Computed properties of KMn2F7 (Cmmm)

KMn2F7 was modelled from KTi2F7 (Cmmm) by replacing Ti by Mn.

Our DFT code relaxed the cell in r2SCAN, with our DFT code's soft PAW datasets, plane waves to 500 eV, Gaussian smearing of 0.1 eV. A copy was also relaxed with PBEsol (our DFT code) and the machine-learned potential PET-OMat-S.

Computing times, on virtual CPUs of a shared AMD EPYC server
Method | k-points | One run
r2SCAN (our DFT code) | 6×6×8 | 97 s on 1 CPU
r2SCAN (VASP) | 6×6×8 | not given
PBEsol (our DFT code) | 6×6×8 | 59 s on 1 CPU
r2SCAN+rVV10 (our DFT code) | 6×6×8 | 2.5 min on 2 CPUs
MGGAC (VASP) | 6×6×8 | not given
HSE12s (our DFT code) | 3×3×4 | 63 s on 2 CPUs
HSE06 (our DFT code) | 6×6×8 | 3.1 min on 8 CPUs
PET-OMat-S | n/a | under 1 s on 1 CPU
PBEsol+DMFT (w2dynamics) | 10×6×6 | not given
One run is the wall time to compute the 10-atom cell from scratch, at fixed geometry with those k-points, plus any analysis of its bands, orbitals and charges, which differs between methods. DMFT's k-points and times are for primitive cells, which can have fewer atoms, and one run covers its bands and all the iterations of its loop.

A machine-learned potential finds that this structure, once disturbed, distorts and gains at least 46 meV per atom. Relaxed with r2SCAN (VASP) in place of r2SCAN (our DFT code), this cell has proportions that differ by 6%, so its geometry is uncertain. r2SCAN often misses the gap of magnetic compounds like this one. The formation energy's elemental references include antiferromagnetic fcc Mn. The density of states is a broadened average over interpolated bands, and can be 20% or more from the value at the Fermi level itself. Bulk KMn2F7 was computed with parallel spins. At its relaxed geometry under PBEsol, the lower of two antiparallel starts ends about 50 meV per magnetic atom higher, and no other order was tried.

data_KMn2F7
_symmetry_space_group_name_H-M 'Cmmm'
_symmetry_Int_Tables_number 65
_cell_length_a 6.107
_cell_length_b 11.824
_cell_length_c 3.796
_cell_angle_alpha 90
_cell_angle_beta 90
_cell_angle_gamma 90
loop_
_atom_site_label
_atom_site_fract_x
_atom_site_fract_y
_atom_site_fract_z
F1 0 0.5 0.5
F2 0 0.3104 0
F3 0.2029 0.1495 0.5
K1 0 0 0
Mn1 0 0.3321 0.5

Property | Method and value
Formation energy (eV/atom) | r2SCAN gives −2.865, PBEsol gives −2.460
Spin moment per atom (μB) | r2SCAN gives 0.80, PBEsol gives 0.80
Volume per atom (Å³) | r2SCAN gives 13.70, PBEsol gives 13.20, PET-OMat-S gives 14.58
Density of states at E_F (states/eV per atom) | r2SCAN gives 0.07, PBEsol gives 0.17

It has no band gap in r2SCAN, and the states at the Fermi level are mainly Mn d and F p. In VASP, r2SCAN gives a volume per atom of 13.20 Å³ and a density of states at E_F of 0.17 states/eV per atom. MGGAC in the program VASP disagrees on the band gap, giving 0.25 eV. Dynamical mean-field theory (PBEsol+DMFT in w2dynamics; U = 6.8 eV and J = 0.76 eV on Mn d; a static U of 12 eV on F p) describes the paramagnet at 600 K. Such results depend on U and J, and a gap is typically 0.6 eV off. The paramagnet is an insulator, whose states are 78% Mn d just below the gap and 83% just above. It has a gap of about 2.6 eV and unscreened d moments of up to 3.9 μB.

At 0 K, PBEsol finds it unstable against strain.